Relaxed structures: SnS2

One point defect at a time was put into SnS2: S vacancy; Sn-on-S antisite. The perfect cell has 24 atoms. Its lattice was held, and the atoms relaxed.

SnS2 (Fd-3m), relaxed in PBE (Quantum ESPRESSO):
{"group": "Fd-3m", "origin": 2, "cell": {"a": 10.557}, "sites": [["S", "32e", 0.0033, 0.0033, 0.7467], ["Sn", "16d", 0, 0, 0.5]]}

A neutral S vacancy in SnS2 (Fd-3m), 24-atom cell, relaxed in PBE (Quantum ESPRESSO):
23
Lattice="0 -5.2785 -5.2785 0 -5.2785 5.2785 -10.5571 0 0" pbc="T T T"
S -6.676 -6.321 -1.543
S -3.93 -3.941 -1.502
S -9.459 -9.082 -1.379
Sn -9.251 -6.52 -1.422
S -1.305 -6.493 -1.333
Sn -1.307 -3.911 -1.296
S -9.283 -3.93 -1.239
S -6.577 -1.421 -1.171
Sn -6.744 -9.139 -0.906
Sn -3.594 -9.3 1.209
S -9.284 -6.548 1.245
S -1.133 -9.198 1.344
S -3.942 -6.736 1.262
Sn -1.306 -6.563 1.269
S -1.374 -3.98 1.275
Sn -6.582 -1.687 1.33
S -9.173 -1.362 1.253
S -4.007 -1.279 1.272
Sn -9.298 -3.972 1.384
S -6.668 -4.128 1.675
Sn -4.021 -6.604 3.891
S -1.403 -6.618 3.876
S -3.885 -4.044 3.999

A neutral Sn-on-S antisite in SnS2 (Fd-3m), 24-atom cell, relaxed in PBE (Quantum ESPRESSO):
24
Lattice="0 -5.2785 -5.2785 0 -5.2785 5.2785 -10.5571 0 0" pbc="T T T"
Sn -3.446 -4.211 -4.211
S -1.01 -3.957 -3.957
S -9.395 -6.609 -3.92
Sn -6.584 -6.443 -3.87
Sn -7.522 -3.144 -3.144
S -3.911 -4.096 -1.615
S -6.562 -1.472 -1.472
Sn -4.006 -1.475 -1.475
Sn -9.209 -6.66 -1.381
S -1.393 -1.424 -1.424
S -9.395 -9.198 -1.331
S -1.23 -6.579 -1.3
Sn -1.329 -3.992 -1.333
Sn -6.584 -9.149 -1.164
S -6.718 -6.438 -1.16
S -9.254 -3.992 -1.236
S -3.787 -1.422 1.112
S -3.911 -6.893 1.183
S -1.274 -4.036 1.243
Sn -1.329 -6.612 1.286
S -9.254 -6.515 1.287
Sn -9.171 -3.839 1.44
S -6.622 -3.807 1.472
S -3.787 -4.167 3.857
